Computed properties of Na2ScFeO4 (P2/m)

This crystal was built from Na2ScCrO4 (P2/m) by replacing Cr by Fe.

VASP relaxed the cell in r2SCAN, with PBE PAW potentials (O, Na_pv, Sc_sv, Fe), a 520 eV cutoff, Gaussian smearing of 0.1 eV. A copy was also relaxed with PBEsol (VASP) and the machine-learned potential MACE-MPA-0.

Computing times, on virtual CPUs of a shared Intel Xeon server
Method | k-points | One run
r2SCAN (VASP) | 8×13×8 | not given
PBEsol (VASP) | 8×13×8 | not given
MACE-MPA-0 | n/a | under 1 s on 1 CPU
PBEsol+DMFT (w2dynamics) | 12×8×6 | 6.4 min on 8 CPUs
One run is the wall time to compute the 8-atom cell from scratch, at fixed geometry with those k-points, plus any analysis of its bands, orbitals and charges, which differs between methods. DMFT's k-points and times are for primitive cells, which can have fewer atoms, and one run covers its bands and all the iterations of its loop.

The spins were started parallel, and another order may lie lower.

Monoclinic, P2/m (No. 10), with a = 5.336 Å, b = 3.097 Å, c = 5.660 Å, β = 108.4°
O 2m (0.241, 0, 0.706), 2n (0.271, 1/2, 0.295)
Na 1a (0, 0, 0), 1e (1/2, 1/2, 0)
Sc 1f (0, 1/2, 1/2)
Fe 1g (1/2, 0, 1/2)

Na has 6 O at 2.36 to 2.41 Å; Sc has 6 O at 2.11 to 2.12 Å; Fe has 6 O at 2.07 to 2.08 Å.

Property | r2SCAN | PBEsol | MACE-MPA-0
Band gap (eV) | 1.20 | 0.13 | n/a
Formation energy (eV/atom) | −2.453 | −2.158 | n/a
Spin moment per atom (μB) | 0.63 | 0.62 | n/a
Volume per atom (Å³) | 11.09 | 11.08 | 11.53
Bulk modulus (GPa) | n/a | n/a | 108

In r2SCAN the valence edge is mainly O p and Fe d; the conduction edge is mainly Fe d. Dynamical mean-field theory (PBEsol+DMFT in w2dynamics; U = 7.2 eV and J = 0.82 eV on Fe d; a static U of 8 eV on O p) describes the paramagnet at 600 K. Such results depend on U and J, and a gap is typically 0.6 eV off. The paramagnet is an insulator, whose states are 38% Fe d just below the gap and 24% just above. It has a gap of about 3.8 eV and unscreened d moments of up to 4.7 μB.

At 0 K, MACE-MPA-0 finds no imaginary vibration in a supercell of 32 atoms.